Relaxed structures: AlIn3Ga4P6Sb2

In AlIn3Ga4P6Sb2, every P atom was replaced by N or As. Each began in the structure of AlIn3Ga4P6Sb2, and the atoms and the lattice relaxed within its symmetry.

AlIn3Ga4N6Sb2 (Pm), unstable to distortion according to a learned potential, relaxed in PBEsol (VASP):
{"group": "Pm", "cell": {"a": 5.812, "b": 3.323, "c": 13.696, "beta": 102.1}, "sites": [["Al", "1b", 0.9776, 0.5, 0.523], ["Ga", "1a", 0.0251, 0, 0.9484], ["Ga", "1a", 0.6582, 0, 0.337], ["Ga", "1b", 0.2967, 0.5, 0.3324], ["Ga", "1b", 0.5206, 0.5, 0.9444], ["In", "1a", 0.2411, 0, 0.7358], ["In", "1a", 0.4777, 0, 0.5289], ["In", "1b", 0.7631, 0.5, 0.7417], ["N", "1a", 0.3287, 0, 0.8998], ["N", "1a", 0.5578, 0, 0.6861], ["N", "1a", 0.8162, 0, 0.4804], ["N", "1b", 0.0469, 0.5, 0.6651], ["N", "1b", 0.2535, 0.5, 0.4709], ["N", "1b", 0.8382, 0.5, 0.9046], ["Sb", "1a", 0.08, 0, 0.1554], ["Sb", "1b", 0.6189, 0.5, 0.1461]]}

AlIn3Ga4As6Sb2 (Pm), relaxed in PBEsol (VASP):
{"group": "Pm", "cell": {"a": 7.274, "b": 4.202, "c": 13.955, "beta": 100.03}, "sites": [["Al", "1b", 0.9984, 0.5, 0.4962], ["As", "1a", 0.3127, 0, 0.9416], ["As", "1a", 0.5624, 0, 0.6867], ["As", "1a", 0.8266, 0, 0.4382], ["As", "1b", 0.0586, 0.5, 0.6759], ["As", "1b", 0.2975, 0.5, 0.4346], ["As", "1b", 0.8153, 0.5, 0.943], ["Ga", "1a", 0.7552, 0, 0.2593], ["Ga", "1a", 0.9987, 0, 0.996], ["Ga", "1b", 0.2502, 0.5, 0.257], ["Ga", "1b", 0.4985, 0.5, 0.9962], ["In", "1a", 0.2463, 0, 0.749], ["In", "1a", 0.4998, 0, 0.4967], ["In", "1b", 0.754, 0.5, 0.7514], ["Sb", "1a", 0.0623, 0, 0.1877], ["Sb", "1b", 0.5636, 0.5, 0.1904]]}

AlIn3Ga4As6Sb2 (Pm), held on the lattice of AlIn3Ga4P6Sb2, relaxed in r2SCAN (VASP):
{"group": "Pm", "cell": {"a": 7.098, "b": 4.098, "c": 13.622, "beta": 100.0}, "sites": [["Al", "1b", 0.9976, 0.5, 0.4956], ["As", "1a", 0.3127, 0, 0.9423], ["As", "1a", 0.5623, 0, 0.6867], ["As", "1a", 0.828, 0, 0.4382], ["As", "1b", 0.0585, 0.5, 0.6747], ["As", "1b", 0.2963, 0.5, 0.4347], ["As", "1b", 0.8152, 0.5, 0.9437], ["Ga", "1a", 0.7553, 0, 0.2592], ["Ga", "1a", 0.9985, 0, 0.9961], ["Ga", "1b", 0.2503, 0.5, 0.257], ["Ga", "1b", 0.4983, 0.5, 0.9964], ["In", "1a", 0.2459, 0, 0.7496], ["In", "1a", 0.5003, 0, 0.4963], ["In", "1b", 0.755, 0.5, 0.7519], ["Sb", "1a", 0.0625, 0, 0.1873], ["Sb", "1b", 0.5635, 0.5, 0.1902]]}

AlIn3Ga4As6Sb2 (Pm), held on the lattice of AlIn3Ga4P6Sb2, relaxed in PBEsol (VASP):
{"group": "Pm", "cell": {"a": 7.072, "b": 4.084, "c": 13.58, "beta": 100.01}, "sites": [["Al", "1b", 0.9974, 0.5, 0.4959], ["As", "1a", 0.3128, 0, 0.9427], ["As", "1a", 0.5622, 0, 0.6869], ["As", "1a", 0.8272, 0, 0.4383], ["As", "1b", 0.0589, 0.5, 0.6753], ["As", "1b", 0.2967, 0.5, 0.4346], ["As", "1b", 0.815, 0.5, 0.9439], ["Ga", "1a", 0.7555, 0, 0.2593], ["Ga", "1a", 0.9979, 0, 0.9954], ["Ga", "1b", 0.2508, 0.5, 0.2568], ["Ga", "1b", 0.498, 0.5, 0.9958], ["In", "1a", 0.246, 0, 0.7503], ["In", "1a", 0.5002, 0, 0.4966], ["In", "1b", 0.7552, 0.5, 0.7523], ["Sb", "1a", 0.0623, 0, 0.1868], ["Sb", "1b", 0.5638, 0.5, 0.1895]]}
